Computed properties of ScInNb2S4Se4 (Cm)

This crystal was built from InNbS2Se2 (Pm; itself made from ZrSSe by substitution) by replacing 50% of the In by Sc in an ordered pattern.

Method
Structure relaxed by PBE+D3(BJ) in a DFT program. Also run on that structure: r2SCAN.

Computing times, on virtual CPUs of a shared Intel Xeon (Granite Rapids) server
Method | k-points | One run
PBE+D3(BJ) | 6×6×6 | 3.8 min on 2 CPUs
r2SCAN | 6×6×6 | 4.7 min on 2 CPUs
One run is the wall time to compute the 12-atom cell from scratch, at fixed geometry with those k-points, plus any analysis of its bands, orbitals and charges, which differs between methods.

The density of states is a broadened average over interpolated bands, and can be 20% or more from the value at the Fermi level itself. The formation energy's elemental references include the S8 molecule.

Properties
Formation energy (eV/atom): PBE+D3(BJ) gives −0.934
Volume per atom (Å³): PBE+D3(BJ) gives 22.03
Density of states within 0.4 eV of E_F (states/eV per atom): PBE+D3(BJ) gives 0.25, r2SCAN gives 0.20

It has no band gap in PBE+D3(BJ), and the states at the Fermi level are mainly Se p and Nb d.

Stability
Its PBE+D3(BJ) energy of mixing from InNbS2Se2 and ScNbS2Se2 in the Pm structure is +7 meV/atom.

Structure
The crystal is monoclinic (Cm). Its primitive cell in POSCAR format:
ScInNb2S4Se4
1.0
0.0801 -3.5176 5.8274
-0.0801 -3.5176 -5.8274
6.4485 3.5176 -0.0909
S Se Nb Sc In
4 4 2 1 1
Direct
0.6974 0.9579 0.1553
0.2142 0.4533 0.1675
0.2163 0.4752 0.6818
0.7066 0.9655 0.6818
0.8009 0.5356 0.31
0.2744 0.0092 0.31
0.8284 0.5485 0.8769
0.293 0.0385 0.8315
0.9804 0.0126 0.9861
0.4735 0.5056 0.9861
0.9833 0.0095 0.4928
0.5316 0.4887 0.5203